Relaxed structures: AgAl5

In AgAl5, every Al atom was replaced by Cu, In or Pt. Each began in the structure of AgAl5, and the atoms and the lattice relaxed within its symmetry.

AgAl5 (P4/mmm), relaxed in optB88-vdW (VASP):
{"group": "P4/mmm", "cell": {"a": 2.898, "c": 11.979}, "sites": [["Ag", "1a", 0, 0, 0], ["Al", "1d", 0.5, 0.5, 0.5], ["Al", "2g", 0, 0, 0.3351], ["Al", "2h", 0.5, 0.5, 0.168]]}

AgAl5 (P4/mmm), relaxed in SCAN+rVV10 (VASP):
{"group": "P4/mmm", "cell": {"a": 2.865, "c": 11.723}, "sites": [["Ag", "1a", 0, 0, 0], ["Al", "1d", 0.5, 0.5, 0.5], ["Al", "2g", 0, 0, 0.334], ["Al", "2h", 0.5, 0.5, 0.1654]]}

AgAl5 (P4/mmm), relaxed in r2SCAN+SOC (our DFT code):
{"group": "P4/mmm", "cell": {"a": 2.856, "c": 11.875}, "sites": [["Ag", "1a", 0, 0, 0], ["Al", "1d", 0.5, 0.5, 0.5], ["Al", "2g", 0, 0, 0.3356], ["Al", "2h", 0.5, 0.5, 0.1694]]}

AgAl5 (P4/mmm), relaxed in HSE06 (our DFT code):
{"group": "P4/mmm", "cell": {"a": 2.873, "c": 11.986}, "sites": [["Ag", "1a", 0, 0, 0], ["Al", "1d", 0.5, 0.5, 0.5], ["Al", "2g", 0, 0, 0.3335], ["Al", "2h", 0.5, 0.5, 0.1695]]}

AgCu5 (P4/mmm), relaxed in optB88-vdW (VASP):
{"group": "P4/mmm", "cell": {"a": 2.69, "c": 10.742}, "sites": [["Ag", "1a", 0, 0, 0], ["Cu", "1d", 0.5, 0.5, 0.5], ["Cu", "2g", 0, 0, 0.3436], ["Cu", "2h", 0.5, 0.5, 0.1873]]}

AgCu5 (P4/mmm), relaxed in SCAN+rVV10 (VASP):
{"group": "P4/mmm", "cell": {"a": 2.632, "c": 10.557}, "sites": [["Ag", "1a", 0, 0, 0], ["Cu", "1d", 0.5, 0.5, 0.5], ["Cu", "2g", 0, 0, 0.3441], ["Cu", "2h", 0.5, 0.5, 0.188]]}

AgCu5 (P4/mmm), relaxed in r2SCAN+SOC (our DFT code):
{"group": "P4/mmm", "cell": {"a": 2.656, "c": 10.592}, "sites": [["Ag", "1a", 0, 0, 0], ["Cu", "1d", 0.5, 0.5, 0.5], ["Cu", "2g", 0, 0, 0.3443], ["Cu", "2h", 0.5, 0.5, 0.1884]]}

AgCu5 (P4/mmm), relaxed in HSE06 (our DFT code):
{"group": "P4/mmm", "cell": {"a": 2.719, "c": 10.552}, "sites": [["Ag", "1a", 0, 0, 0], ["Cu", "1d", 0.5, 0.5, 0.5], ["Cu", "2g", 0, 0, 0.3435], ["Cu", "2h", 0.5, 0.5, 0.1869]]}

AgIn5 (P4/mmm), relaxed in optB88-vdW (VASP):
{"group": "P4/mmm", "cell": {"a": 3.321, "c": 13.832}, "sites": [["Ag", "1a", 0, 0, 0], ["In", "1d", 0.5, 0.5, 0.5], ["In", "2g", 0, 0, 0.3203], ["In", "2h", 0.5, 0.5, 0.1401]]}

AgIn5 (P4/mmm), relaxed in r2SCAN+SOC (our DFT code):
{"group": "P4/mmm", "cell": {"a": 3.264, "c": 13.67}, "sites": [["Ag", "1a", 0, 0, 0], ["In", "1d", 0.5, 0.5, 0.5], ["In", "2g", 0, 0, 0.3211], ["In", "2h", 0.5, 0.5, 0.1416]]}

AgPt5 (P4/mmm), relaxed in optB88-vdW (VASP):
{"group": "P4/mmm", "cell": {"a": 2.808, "c": 12.184}, "sites": [["Ag", "1a", 0, 0, 0], ["Pt", "1d", 0.5, 0.5, 0.5], ["Pt", "2g", 0, 0, 0.337], ["Pt", "2h", 0.5, 0.5, 0.1736]]}

AgPt5 (P4/mmm), relaxed in r2SCAN+SOC (our DFT code):
{"group": "P4/mmm", "cell": {"a": 2.784, "c": 12.057}, "sites": [["Ag", "1a", 0, 0, 0], ["Pt", "1d", 0.5, 0.5, 0.5], ["Pt", "2g", 0, 0, 0.3372], ["Pt", "2h", 0.5, 0.5, 0.1746]]}

AgPt5 (P4/mmm), held on the lattice of AgAl5, relaxed in r2SCAN (our DFT code):
{"group": "P4/mmm", "cell": {"a": 2.856, "c": 11.877}, "sites": [["Ag", "1a", 0, 0, 0], ["Pt", "1d", 0.5, 0.5, 0.5], ["Pt", "2g", 0, 0, 0.3394], ["Pt", "2h", 0.5, 0.5, 0.177]]}

AgPt5 (P4/mmm), held on the lattice of AgAl5, relaxed in PBEsol (our DFT code):
{"group": "P4/mmm", "cell": {"a": 2.867, "c": 11.829}, "sites": [["Ag", "1a", 0, 0, 0], ["Pt", "1d", 0.5, 0.5, 0.5], ["Pt", "2g", 0, 0, 0.3392], ["Pt", "2h", 0.5, 0.5, 0.1772]]}

AgPt5 (P4/mmm), held on the lattice of AgAl5, relaxed in optB88-vdW (VASP):
{"group": "P4/mmm", "cell": {"a": 2.897, "c": 11.987}, "sites": [["Ag", "1a", 0, 0, 0], ["Pt", "1d", 0.5, 0.5, 0.5], ["Pt", "2g", 0, 0, 0.3391], ["Pt", "2h", 0.5, 0.5, 0.1766]]}

AgPt5 (P4/mmm), held on the lattice of AgAl5, relaxed in r2SCAN+SOC (our DFT code):
{"group": "P4/mmm", "cell": {"a": 2.856, "c": 11.875}, "sites": [["Ag", "1a", 0, 0, 0], ["Pt", "1d", 0.5, 0.5, 0.5], ["Pt", "2g", 0, 0, 0.3385], ["Pt", "2h", 0.5, 0.5, 0.1766]]}

AgPt5 (P4/mmm), held on the lattice of AgAl5, relaxed in HSE06 (our DFT code):
{"group": "P4/mmm", "cell": {"a": 2.872, "c": 11.992}, "sites": [["Ag", "1a", 0, 0, 0], ["Pt", "1d", 0.5, 0.5, 0.5], ["Pt", "2g", 0, 0, 0.3442], ["Pt", "2h", 0.5, 0.5, 0.1836]]}
